Relaxed structures: AgAu2InSb2

In AgAu2InSb2, every Sb atom was replaced by Sn or Bi. Each began in the structure of AgAu2InSb2, and the atoms and the lattice relaxed within its symmetry.

AgAu2InSb2 (P-4m2), relaxed in PBEsol (VASP):
{"group": "P-4m2", "cell": {"a": 4.608, "c": 6.564}, "sites": [["Ag", "1b", 0.5, 0.5, 0], ["Au", "2g", 0, 0.5, 0.2505], ["In", "1d", 0, 0, 0.5], ["Sb", "1a", 0, 0, 0], ["Sb", "1c", 0.5, 0.5, 0.5]]}

AgAu2InSb2 (P-4m2), relaxed in TM (VASP):
{"group": "P-4m2", "cell": {"a": 4.605, "c": 6.539}, "sites": [["Ag", "1b", 0.5, 0.5, 0], ["Au", "2g", 0, 0.5, 0.2506], ["In", "1d", 0, 0, 0.5], ["Sb", "1a", 0, 0, 0], ["Sb", "1c", 0.5, 0.5, 0.5]]}

AgAu2InSb2 (P-4m2), relaxed in WC (SIESTA):
{"group": "P-4m2", "cell": {"a": 4.651, "c": 6.612}, "sites": [["Ag", "1b", 0.5, 0.5, 0], ["Au", "2g", 0, 0.5, 0.249], ["In", "1d", 0, 0, 0.5], ["Sb", "1a", 0, 0, 0], ["Sb", "1c", 0.5, 0.5, 0.5]]}

AgAu2InSn2 (P-4m2), relaxed in r2SCAN (VASP):
{"group": "P-4m2", "cell": {"a": 4.637, "c": 6.506}, "sites": [["Ag", "1b", 0.5, 0.5, 0], ["Au", "2g", 0, 0.5, 0.2499], ["In", "1d", 0, 0, 0.5], ["Sn", "1a", 0, 0, 0], ["Sn", "1c", 0.5, 0.5, 0.5]]}

AgAu2InSn2 (P-4m2), relaxed in TM (VASP):
{"group": "P-4m2", "cell": {"a": 4.597, "c": 6.431}, "sites": [["Ag", "1b", 0.5, 0.5, 0], ["Au", "2g", 0, 0.5, 0.2491], ["In", "1d", 0, 0, 0.5], ["Sn", "1a", 0, 0, 0], ["Sn", "1c", 0.5, 0.5, 0.5]]}

AgAu2InSn2 (P-4m2), relaxed in WC (SIESTA):
{"group": "P-4m2", "cell": {"a": 4.631, "c": 6.504}, "sites": [["Ag", "1b", 0.5, 0.5, 0], ["Au", "2g", 0, 0.5, 0.2473], ["In", "1d", 0, 0, 0.5], ["Sn", "1a", 0, 0, 0], ["Sn", "1c", 0.5, 0.5, 0.5]]}

AgAu2InBi2 (P-4m2), relaxed in TM (VASP):
{"group": "P-4m2", "cell": {"a": 4.697, "c": 6.719}, "sites": [["Ag", "1b", 0.5, 0.5, 0], ["Au", "2g", 0, 0.5, 0.2511], ["Bi", "1a", 0, 0, 0], ["Bi", "1c", 0.5, 0.5, 0.5], ["In", "1d", 0, 0, 0.5]]}

AgAu2InBi2 (P-4m2), relaxed in WC (SIESTA):
{"group": "P-4m2", "cell": {"a": 4.738, "c": 6.753}, "sites": [["Ag", "1b", 0.5, 0.5, 0], ["Au", "2g", 0, 0.5, 0.2499], ["Bi", "1a", 0, 0, 0], ["Bi", "1c", 0.5, 0.5, 0.5], ["In", "1d", 0, 0, 0.5]]}

AgAu2InBi2 (P-4m2), held on the lattice of AgAu2InSb2, relaxed in PBEsol (VASP):
{"group": "P-4m2", "cell": {"a": 4.608, "c": 6.564}, "sites": [["Ag", "1b", 0.5, 0.5, 0], ["Au", "2g", 0, 0.5, 0.2506], ["Bi", "1a", 0, 0, 0], ["Bi", "1c", 0.5, 0.5, 0.5], ["In", "1d", 0, 0, 0.5]]}

AgAu2InBi2 (P-4m2), held on the lattice of AgAu2InSb2, relaxed in r2SCAN (VASP):
{"group": "P-4m2", "cell": {"a": 4.65, "c": 6.614}, "sites": [["Ag", "1b", 0.5, 0.5, 0], ["Au", "2g", 0, 0.5, 0.2515], ["Bi", "1a", 0, 0, 0], ["Bi", "1c", 0.5, 0.5, 0.5], ["In", "1d", 0, 0, 0.5]]}

AgAu2InBi2 (P-4m2), held on the lattice of AgAu2InSb2, relaxed in TM (VASP):
{"group": "P-4m2", "cell": {"a": 4.605, "c": 6.538}, "sites": [["Ag", "1b", 0.5, 0.5, 0], ["Au", "2g", 0, 0.5, 0.2508], ["Bi", "1a", 0, 0, 0], ["Bi", "1c", 0.5, 0.5, 0.5], ["In", "1d", 0, 0, 0.5]]}

AgAu2InBi2 (P-4m2), held on the lattice of AgAu2InSb2, relaxed in WC (SIESTA):
{"group": "P-4m2", "cell": {"a": 4.65, "c": 6.613}, "sites": [["Ag", "1b", 0.5, 0.5, 0], ["Au", "2g", 0, 0.5, 0.2495], ["Bi", "1a", 0, 0, 0], ["Bi", "1c", 0.5, 0.5, 0.5], ["In", "1d", 0, 0, 0.5]]}
